Relaxed structures: TiPt4Se8Te2

One point defect at a time was put into TiPt4Se8Te2: Pt vacancy (site 1 of 4); Te-on-Pt antisite (site 3 of 4); Ti-on-Pt antisite (site 4 of 4). The perfect cell has 45 atoms. Its lattice was held, and the atoms relaxed.

TiPt4Se8Te2 (P3m1), spin-polarized, relaxed in rVV10:
{"group": "P3m1", "cell": {"a": 3.852, "c": 27.002}, "sites": [["Pt", "1a", 0, 0, 0.2014], ["Pt", "1a", 0, 0, 0.6038], ["Pt", "1a", 0, 0, 0.7929], ["Pt", "1a", 0, 0, 0.996], ["Se", "1b", "1/3", "2/3", 0.25], ["Se", "1b", "1/3", "2/3", 0.4556], ["Se", "1b", "1/3", "2/3", 0.6518], ["Se", "1c", "2/3", "1/3", 0.1534], ["Se", "1c", "2/3", "1/3", 0.349], ["Se", "1c", "2/3", "1/3", 0.5554], ["Se", "1c", "2/3", "1/3", 0.7428], ["Se", "1c", "2/3", "1/3", 0.946], ["Te", "1b", "1/3", "2/3", 0.0515], ["Te", "1b", "1/3", "2/3", 0.8479], ["Ti", "1a", 0, 0, 0.4024]]}

A neutral Pt vacancy (site 1 of 4) in TiPt4Se8Te2 (P3m1), 45-atom cell, spin-polarized, relaxed in rVV10:
44
Lattice="5.7779 3.3359 0 0 6.6718 0 0 0 27.0018" pbc="T T T"
Pt 1.928 3.336 0.159
Pt 3.854 6.672 0.159
Se 0.002 2.273 1.506
Se 1.972 5.534 1.507
Se 3.811 8.871 1.506
Te 0.003 4.448 3.93
Te 3.856 4.446 3.931
Te 1.927 7.782 3.93
Pt 1.929 3.335 5.434
Pt 3.855 6.67 5.434
Pt 0.003 6.67 5.462
Se 0.003 2.228 6.788
Se 1.933 5.556 6.788
Se 3.85 8.892 6.788
Se 0.004 4.445 9.297
Se 3.856 4.446 9.297
Se 1.93 7.782 9.297
Pt 1.93 3.334 10.598
Pt 0.004 6.669 10.6
Pt 3.856 6.669 10.599
Se 0.004 2.22 11.908
Se 1.929 5.558 11.908
Se 3.857 8.894 11.908
Se 0.003 4.446 14.709
Se 3.856 4.445 14.709
Se 1.929 7.781 14.709
Ti 0.006 6.672 16.149
Ti 1.931 3.336 16.156
Ti 3.858 6.672 16.155
Se 0.002 2.222 17.597
Se 1.928 5.559 17.597
Se 3.855 8.895 17.597
Se 3.858 4.446 20.404
Se 0.002 4.452 20.404
Se 1.924 7.782 20.404
Pt 1.928 3.336 21.712
Pt 0.002 6.672 21.709
Pt 3.854 6.672 21.712
Se 0.002 2.241 23.025
Se 1.943 5.551 23.025
Se 3.839 8.887 23.025
Te 3.903 4.42 25.657
Te 0.002 4.507 25.66
Te 1.877 7.754 25.659

A neutral Te-on-Pt antisite (site 3 of 4) in TiPt4Se8Te2 (P3m1), 45-atom cell, spin-polarized, relaxed in rVV10:
{"group": "P31m", "cell": {"a": 6.672, "c": 27.002}, "sites": [["Pt", "1a", 0, 0, 0.1993], ["Pt", "1a", 0, 0, 0.7979], ["Pt", "1a", 0, 0, 0.9978], ["Pt", "2b", "1/3", "2/3", 0.1994], ["Pt", "2b", "1/3", "2/3", 0.6045], ["Pt", "2b", "1/3", "2/3", 0.7977], ["Pt", "2b", "1/3", "2/3", 0.998], ["Se", "3c", 0, 0.3328, 0.4505], ["Se", "3c", 0, 0.3332, 0.2478], ["Se", "3c", 0, 0.3586, 0.6581], ["Se", "3c", 0, 0.6362, 0.5503], ["Se", "3c", 0, 0.6663, 0.948], ["Se", "3c", 0, 0.6663, 0.1515], ["Se", "3c", 0, 0.6668, 0.3442], ["Se", "3c", 0, 0.6675, 0.7474], ["Te", "1a", 0, 0, 0.6029], ["Te", "3c", 0, 0.3329, 0.0531], ["Te", "3c", 0, 0.3331, 0.8524], ["Ti", "1a", 0, 0, 0.3989], ["Ti", "2b", "1/3", "2/3", 0.3968]]}

A neutral Ti-on-Pt antisite (site 4 of 4) in TiPt4Se8Te2 (P3m1), 45-atom cell, spin-polarized, relaxed in rVV10:
{"group": "P31m", "cell": {"a": 6.672, "c": 27.002}, "sites": [["Pt", "1a", 0, 0, 0.6053], ["Pt", "1a", 0, 0, 0.793], ["Pt", "1a", 0, 0, 0.9937], ["Pt", "2b", "1/3", "2/3", 0.1979], ["Pt", "2b", "1/3", "2/3", 0.6051], ["Pt", "2b", "1/3", "2/3", 0.7929], ["Pt", "2b", "1/3", "2/3", 0.9944], ["Se", "3c", 0, 0.3335, 0.4585], ["Se", "3c", 0, 0.3336, 0.6531], ["Se", "3c", 0, 0.339, 0.2494], ["Se", "3c", 0, 0.666, 0.9443], ["Se", "3c", 0, 0.6668, 0.7429], ["Se", "3c", 0, 0.6669, 0.5569], ["Se", "3c", 0, 0.6672, 0.3521], ["Se", "3c", 0, 0.6677, 0.1482], ["Te", "3c", 0, 0.3312, 0.0496], ["Te", "3c", 0, 0.3335, 0.8478], ["Ti", "1a", 0, 0, 0.2039], ["Ti", "1a", 0, 0, 0.4032], ["Ti", "2b", "1/3", "2/3", 0.4059]]}
